Relaxed structures: Hf2Ni3Si4

In Hf2Ni3Si4, every Ni atom was replaced by Co, Pd or Pt. Each began in the structure of Hf2Ni3Si4, and the atoms and the lattice relaxed within its symmetry.

Hf2Ni3Si4 (P-3m1), relaxed in N12 (VASP):
{"group": "P-3m1", "cell": {"a": 3.803, "c": 10.668}, "sites": [["Hf", "2d", "1/3", "2/3", 0.1024], ["Ni", "1b", 0, 0, 0.5], ["Ni", "2d", "1/3", "2/3", 0.7876], ["Si", "2c", 0, 0, 0.2781], ["Si", "2d", "1/3", "2/3", 0.578]]}

Hf2Ni3Si4 (P-3m1), relaxed in AM05 (Quantum ESPRESSO):
{"group": "P-3m1", "cell": {"a": 3.819, "c": 10.671}, "sites": [["Hf", "2d", "1/3", "2/3", 0.1026], ["Ni", "1b", 0, 0, 0.5], ["Ni", "2d", "1/3", "2/3", 0.7874], ["Si", "2c", 0, 0, 0.2781], ["Si", "2d", "1/3", "2/3", 0.5774]]}

Hf2Ni3Si4 (P-3m1), relaxed in SCAN (VASP):
{"group": "P-3m1", "cell": {"a": 3.813, "c": 10.658}, "sites": [["Hf", "2d", "1/3", "2/3", 0.1036], ["Ni", "1b", 0, 0, 0.5], ["Ni", "2d", "1/3", "2/3", 0.7884], ["Si", "2c", 0, 0, 0.278], ["Si", "2d", "1/3", "2/3", 0.5784]]}

Hf2Co3Si4 (P-3m1), relaxed in PBEsol (VASP):
{"group": "P-3m1", "cell": {"a": 3.85, "c": 10.319}, "sites": [["Co", "1b", 0, 0, 0.5], ["Co", "2d", "1/3", "2/3", 0.792], ["Hf", "2d", "1/3", "2/3", 0.1042], ["Si", "2c", 0, 0, 0.2766], ["Si", "2d", "1/3", "2/3", 0.5708]]}

Hf2Co3Si4 (P-3m1), relaxed in N12 (VASP):
{"group": "P-3m1", "cell": {"a": 3.814, "c": 10.425}, "sites": [["Co", "1b", 0, 0, 0.5], ["Co", "2d", "1/3", "2/3", 0.7884], ["Hf", "2d", "1/3", "2/3", 0.1041], ["Si", "2c", 0, 0, 0.2795], ["Si", "2d", "1/3", "2/3", 0.571]]}

Hf2Co3Si4 (P-3m1), relaxed in AM05 (Quantum ESPRESSO):
{"group": "P-3m1", "cell": {"a": 3.842, "c": 10.359}, "sites": [["Co", "1b", 0, 0, 0.5], ["Co", "2d", "1/3", "2/3", 0.7902], ["Hf", "2d", "1/3", "2/3", 0.1045], ["Si", "2c", 0, 0, 0.2779], ["Si", "2d", "1/3", "2/3", 0.5705]]}

Hf2Pd3Si4 (P-3m1), unstable to distortion according to a learned potential, relaxed in PBEsol (VASP):
{"group": "P-3m1", "cell": {"a": 4.206, "c": 10.33}, "sites": [["Hf", "2d", "1/3", "2/3", 0.0995], ["Pd", "1b", 0, 0, 0.5], ["Pd", "2d", "1/3", "2/3", 0.8014], ["Si", "2c", 0, 0, 0.2529], ["Si", "2d", "1/3", "2/3", 0.5686]]}

Hf2Pd3Si4 (P-3m1), unstable to distortion according to a learned potential, relaxed in N12 (VASP):
{"group": "P-3m1", "cell": {"a": 4.174, "c": 10.322}, "sites": [["Hf", "2d", "1/3", "2/3", 0.0978], ["Pd", "1b", 0, 0, 0.5], ["Pd", "2d", "1/3", "2/3", 0.7955], ["Si", "2c", 0, 0, 0.251], ["Si", "2d", "1/3", "2/3", 0.5667]]}

Hf2Pd3Si4 (P-3m1), unstable to distortion according to a learned potential, relaxed in AM05 (Quantum ESPRESSO):
{"group": "P-3m1", "cell": {"a": 4.195, "c": 10.391}, "sites": [["Hf", "2d", "1/3", "2/3", 0.0989], ["Pd", "1b", 0, 0, 0.5], ["Pd", "2d", "1/3", "2/3", 0.7992], ["Si", "2c", 0, 0, 0.2544], ["Si", "2d", "1/3", "2/3", 0.5685]]}

Hf2Pt3Si4 (P-3m1), relaxed in PBEsol (VASP):
{"group": "P-3m1", "cell": {"a": 4.22, "c": 10.357}, "sites": [["Hf", "2d", "1/3", "2/3", 0.1], ["Pt", "1b", 0, 0, 0.5], ["Pt", "2d", "1/3", "2/3", 0.8043], ["Si", "2c", 0, 0, 0.2574], ["Si", "2d", "1/3", "2/3", 0.5697]]}

Hf2Pt3Si4 (P-3m1), relaxed in N12 (VASP):
{"group": "P-3m1", "cell": {"a": 4.169, "c": 10.393}, "sites": [["Hf", "2d", "1/3", "2/3", 0.0978], ["Pt", "1b", 0, 0, 0.5], ["Pt", "2d", "1/3", "2/3", 0.7975], ["Si", "2c", 0, 0, 0.2566], ["Si", "2d", "1/3", "2/3", 0.5687]]}

Hf2Pt3Si4 (P-3m1), relaxed in AM05 (Quantum ESPRESSO):
{"group": "P-3m1", "cell": {"a": 4.214, "c": 10.392}, "sites": [["Hf", "2d", "1/3", "2/3", 0.0998], ["Pt", "1b", 0, 0, 0.5], ["Pt", "2d", "1/3", "2/3", 0.8026], ["Si", "2c", 0, 0, 0.2581], ["Si", "2d", "1/3", "2/3", 0.5694]]}

Hf2Pt3Si4 (P-3m1), relaxed in SCAN (VASP):
{"group": "P-3m1", "cell": {"a": 4.171, "c": 10.455}, "sites": [["Hf", "2d", "1/3", "2/3", 0.1002], ["Pt", "1b", 0, 0, 0.5], ["Pt", "2d", "1/3", "2/3", 0.8043], ["Si", "2c", 0, 0, 0.2617], ["Si", "2d", "1/3", "2/3", 0.5735]]}

Hf2Pd3Si4 (P-3m1), held on the lattice of Hf2Ni3Si4, relaxed in r2SCAN (VASP):
{"group": "P-3m1", "cell": {"a": 3.824, "c": 10.725}, "sites": [["Hf", "2d", "1/3", "2/3", 0.0899], ["Pd", "1b", 0, 0, 0.5], ["Pd", "2d", "1/3", "2/3", 0.7993], ["Si", "2c", 0, 0, 0.2756], ["Si", "2d", "1/3", "2/3", 0.5844]]}

Hf2Pd3Si4 (P-3m1), held on the lattice of Hf2Ni3Si4, relaxed in PBEsol (VASP):
{"group": "P-3m1", "cell": {"a": 3.822, "c": 10.653}, "sites": [["Hf", "2d", "1/3", "2/3", 0.0893], ["Pd", "1b", 0, 0, 0.5], ["Pd", "2d", "1/3", "2/3", 0.8002], ["Si", "2c", 0, 0, 0.2737], ["Si", "2d", "1/3", "2/3", 0.5838]]}

Hf2Pd3Si4 (P-3m1), held on the lattice of Hf2Ni3Si4, relaxed in N12 (VASP):
{"group": "P-3m1", "cell": {"a": 3.803, "c": 10.668}, "sites": [["Hf", "2d", "1/3", "2/3", 0.0895], ["Pd", "1b", 0, 0, 0.5], ["Pd", "2d", "1/3", "2/3", 0.7985], ["Si", "2c", 0, 0, 0.274], ["Si", "2d", "1/3", "2/3", 0.5838]]}

Hf2Pd3Si4 (P-3m1), held on the lattice of Hf2Ni3Si4, relaxed in AM05 (Quantum ESPRESSO):
{"group": "P-3m1", "cell": {"a": 3.819, "c": 10.671}, "sites": [["Hf", "2d", "1/3", "2/3", 0.0891], ["Pd", "1b", 0, 0, 0.5], ["Pd", "2d", "1/3", "2/3", 0.7992], ["Si", "2c", 0, 0, 0.2743], ["Si", "2d", "1/3", "2/3", 0.5835]]}
